Trigonal Ti2GeSSe5 from first principles

This crystal was derived from Sn2GeSSe5 (P3m1; itself made from SnSe2 by substitution) by replacing Sn by Ti.

The geometry is from r2SCAN+rVV10 (our DFT code, 500 eV cutoff) under symmetry constraints. Values from rVV10 (our DFT code) and LDA (VASP) follow a separate relaxation.

Computing times, on virtual CPUs of a shared AMD EPYC server
Method | k-points | One run
r2SCAN+rVV10 (our DFT code) | 10×10×2 | 65 s on 1 CPU
rVV10 (our DFT code) | 10×10×2 | 50 s on 1 CPU
LDA (VASP) | 10×10×2 | not given
r2SCAN-L (VASP) | 10×10×2 | not given
r2SCAN (VASP) | 10×10×2 | not given
HSE06 (our DFT code) | 6×6×1 | 51 s on 2 CPUs
One run is the wall time to compute the 9-atom cell from scratch, at fixed geometry with those k-points, plus any analysis of its bands, orbitals and charges, which differs between methods.

The formation energy's elemental references include the S8 molecule. The density of states is a broadened average over interpolated bands, and can be 20% or more from the value at the Fermi level itself.

data_Ti2GeSSe5
_symmetry_space_group_name_H-M 'P3m1'
_symmetry_Int_Tables_number 156
_cell_length_a 3.529
_cell_length_b 3.529
_cell_length_c 18.186
_cell_angle_alpha 90
_cell_angle_beta 90
_cell_angle_gamma 120
loop_
_atom_site_label
_atom_site_fract_x
_atom_site_fract_y
_atom_site_fract_z
S1 0 0 0.2529
Ge1 0.3333 0.6667 0.3278
Se1 0.6667 0.3333 0.0868
Se2 0 0 0.5828
Se3 0.6667 0.3333 0.4102
Se4 0 0 0.9188
Se5 0.6667 0.3333 0.7509
Ti1 0.3333 0.6667 0.003
Ti2 0.3333 0.6667 0.6669

Property | r2SCAN+rVV10 | rVV10 | LDA
Formation energy (eV/atom) | −0.957 | −0.780 | −0.845
Volume per atom (Å³) | 21.79 | 22.27 | 19.90
Bulk modulus (GPa) | n/a | 40 | n/a
Density of states at E_F (states/eV per atom) | 0.16 | 0.25 | 0.27
Shear modulus (GPa) | n/a | 20 | n/a
Highest phonon at Γ (cm⁻¹) | 364 | 332 | n/a

It has no band gap in r2SCAN+rVV10, and the states at the Fermi level are mainly Ti d and Se p.

At 0 K, r2SCAN+rVV10 finds no imaginary vibration at the zone centre.